Relaxed structures: ScSbTe

Films of ScSbTe with (010) faces were cut to different thicknesses. Each has the bulk's composition, and bare surfaces. Indices refer to the conventional cell of the ordered crystal (Pnma). The in-plane lattice was held at the bulk's, and all atoms relaxed.

ScSbTe (Pnma), relaxed in optPBE-vdW (VASP):
{"group": "Pnma", "cell": {"a": 7.665, "b": 4.126, "c": 9.902}, "sites": [["Sb", "4c", 0.121, 0.25, 0.5452], ["Sc", "4c", 0.2306, 0.25, 0.84], ["Te", "4c", 0.0679, 0.25, 0.1542]]}

The (010) surface of ScSbTe (Pnma), 4.0 Å film, relaxed in r2SCAN (VASP):
12
Lattice="9.8522 0 0 0 7.6174 0 0 0 15.0204" pbc="T T F"
Te 1.114 0.952 6.104
Te 3.812 4.76 6.104
Sb 5.693 0.54 6.444
Sb 9.086 4.348 6.444
Sc 3.492 2.241 7.413
Sc 1.434 6.049 7.413
Sc 8.418 1.568 7.608
Sc 6.361 5.377 7.608
Sb 0.766 3.269 8.576
Sb 4.16 7.078 8.576
Te 6.04 2.857 8.917
Te 8.738 6.666 8.917

The (010) surface of ScSbTe (Pnma), 4.0 Å film, relaxed in PBEsol (VASP):
12
Lattice="9.6757 0 0 0 7.5223 0 0 0 15.0204" pbc="T T F"
Te 1.108 0.984 6.128
Te 3.73 4.745 6.128
Sb 5.583 0.496 6.411
Sb 8.93 4.258 6.411
Sc 3.428 2.227 7.432
Sc 1.41 5.988 7.432
Sc 8.266 1.534 7.589
Sc 6.248 5.295 7.589
Sb 0.745 3.265 8.609
Sb 4.092 7.026 8.609
Te 5.946 2.777 8.892
Te 8.568 6.538 8.892

The (010) surface of ScSbTe (Pnma), 4.0 Å film, relaxed in optPBE-vdW (VASP):
12
Lattice="9.901 0 0 0 7.6653 0 0 0 15.0204" pbc="T T F"
Te 1.119 0.96 6.092
Te 3.831 4.792 6.092
Sb 5.725 0.532 6.411
Sb 9.127 4.365 6.411
Sc 3.512 2.255 7.409
Sc 1.439 6.087 7.409
Sc 8.462 1.578 7.611
Sc 6.389 5.411 7.611
Sb 0.774 3.3 8.609
Sb 4.176 7.133 8.609
Te 6.07 2.873 8.928
Te 8.782 6.705 8.928

The (010) surface of ScSbTe (Pnma), 6.1 Å film, relaxed in r2SCAN (VASP):
18
Lattice="9.8522 0 0 0 7.6174 0 0 0 17.0407" pbc="T T F"
Sb 5.72 0.617 6.095
Sb 9.059 4.426 6.095
Te 1.477 0.887 6.535
Te 3.45 4.696 6.535
Sc 8.477 1.586 6.77
Sc 6.302 5.394 6.77
Sc 3.351 2.402 8.52
Te 6.421 2.902 8.52
Sb 0.409 3.16 8.52
Sc 1.575 6.21 8.52
Te 8.357 6.711 8.52
Sb 4.517 6.969 8.52
Sc 8.477 1.586 10.271
Sc 6.302 5.394 10.271
Te 1.477 0.887 10.505
Te 3.45 4.696 10.505
Sb 5.72 0.617 10.945
Sb 9.059 4.426 10.945

The (010) surface of ScSbTe (Pnma), 6.1 Å film, relaxed in PBEsol (VASP):
18
Lattice="9.6757 0 0 0 7.5223 0 0 0 17.0407" pbc="T T F"
Sb 5.475 0.749 6.238
Sb 9.039 4.51 6.238
Te 1.421 0.762 6.549
Te 3.416 4.523 6.549
Sc 8.322 1.629 6.765
Sc 6.192 5.39 6.765
Sc 3.401 2.235 8.52
Te 6.391 2.94 8.52
Sb 0.506 3.006 8.52
Sc 1.437 5.996 8.52
Te 8.122 6.701 8.52
Sb 4.332 6.767 8.52
Sc 8.322 1.629 10.276
Sc 6.192 5.39 10.276
Te 1.421 0.762 10.492
Te 3.416 4.523 10.492
Sb 5.475 0.749 10.803
Sb 9.039 4.51 10.803

The (010) surface of ScSbTe (Pnma), 6.1 Å film, relaxed in optPBE-vdW (VASP):
18
Lattice="9.901 0 0 0 7.6653 0 0 0 17.0407" pbc="T T F"
Sb 5.779 0.612 6.04
Sb 9.073 4.445 6.04
Te 1.502 0.886 6.52
Te 3.448 4.718 6.52
Sc 8.536 1.591 6.762
Sc 6.316 5.423 6.762
Sc 3.368 2.42 8.52
Te 6.456 2.925 8.52
Sb 0.407 3.213 8.52
Sc 1.583 6.253 8.52
Te 8.395 6.758 8.52
Sb 4.544 7.046 8.52
Sc 8.536 1.591 10.279
Sc 6.316 5.423 10.279
Te 1.502 0.886 10.521
Te 3.448 4.718 10.521
Sb 5.779 0.612 11.001
Sb 9.073 4.445 11.001

The (010) surface of ScSbTe (Pnma), 8.1 Å film, relaxed in optPBE-vdW (VASP):
24
Lattice="9.901 0 0 0 7.6653 0 0 0 19.0611" pbc="T T F"
Sb 5.561 0.591 5.992
Sb 9.291 4.423 5.992
Te 1.302 0.756 6.506
Te 3.648 4.588 6.506
Sc 8.185 1.684 6.878
Sc 6.667 5.517 6.878
Sc 3.509 2.164 8.321
Sb 0.449 3.01 8.279
Sc 1.441 5.997 8.321
Sb 4.502 6.843 8.279
Te 6.464 3.214 8.693
Te 8.387 7.047 8.693
Te 1.514 0.619 10.368
Te 3.437 4.451 10.368
Sc 8.46 1.669 10.74
Sc 6.392 5.501 10.74
Sb 5.399 0.822 10.782
Sb 9.452 4.655 10.782
Sc 3.234 2.148 12.183
Sc 1.716 5.981 12.183
Te 6.253 3.077 12.556
Te 8.599 6.91 12.556
Sb 0.61 3.242 13.069
Sb 4.34 7.075 13.069
